Crystal record: Hg6MgZnS6Se2 (Cm)

This crystal was built from Cd3ZnS3Se (Pm; itself made from CdS by substitution) by replacing Cd by Hg, then replacing 50% of the Zn by Mg in an ordered pattern.

The geometry is from r2SCAN (VASP, 450 eV cutoff) under symmetry constraints. Single-point runs followed with the hybrid HSE06 (VASP).

Computing times, on virtual CPUs of a shared Intel Xeon server
Method | k-points | One run
r2SCAN (VASP) | 4×4×4 | not given
r2SCAN (GPAW) | 4×4×4 | 9.4 min on 8 CPUs
mBJ (VASP) | 4×4×4 | not given
HSE06 (VASP) | 2×2×2 | not given
One run is the wall time to compute the 16-atom cell from scratch, at fixed geometry with those k-points, plus any analysis of its bands, orbitals and charges, which differs between methods.

Spin-orbit coupling is left out of the properties listed below, though the crystal holds Hg. The formation energy's elemental references include the S8 molecule.

Property | Method and value
Band gap (eV) | r2SCAN gives 0.39, HSE06 gives 1.00
Formation energy (eV/atom) | r2SCAN gives −0.453
Volume per atom (Å³) | r2SCAN gives 25.64
Harmonic-mean electron mass (m_e) | r2SCAN gives 0.054

In r2SCAN the gap is direct in this ordered cell; the valence edge is mainly S p and Hg d; the conduction edge is mainly Hg s and S s. In GPAW, r2SCAN gives a band gap of 0.48 eV and a formation energy of −0.501 eV/atom. Local-orbital LDA in the program CP2K disagrees on the band gap, giving 0.00 eV. LDA in the program GPAW disagrees on the band gap, giving 0.00 eV.

At 0 K, the machine-learned potential PET-MAD-S 1.6 finds no imaginary vibration at the zone centre.

The crystal is monoclinic (Cm). Its primitive cell in extended XYZ format, in Å:
16
Lattice="4.1813 0.0214 -6.8149 4.1813 -0.0214 6.8149 -4.1813 -7.1988 0.0007" pbc="T T T"
S 0 -4.766 -2.461
S 0 -4.829 4.431
S 4.181 -2.527 0.72
S 0 -2.48 0.887
S 2.056 -1.214 -2.599
S 2.125 -1.235 4.216
Mg 0 -4.729 -0.029
Zn 4.181 -4.747 -0.04
Se -2.149 -5.891 0.792
Se 2.149 -5.891 0.792
Hg 2.083 -5.965 -3.354
Hg 2.098 -5.986 3.461
Hg 4.181 -2.461 3.262
Hg 4.181 -2.417 -3.331
Hg 2.043 -1.237 -0.019
Hg 6.319 -1.237 -0.019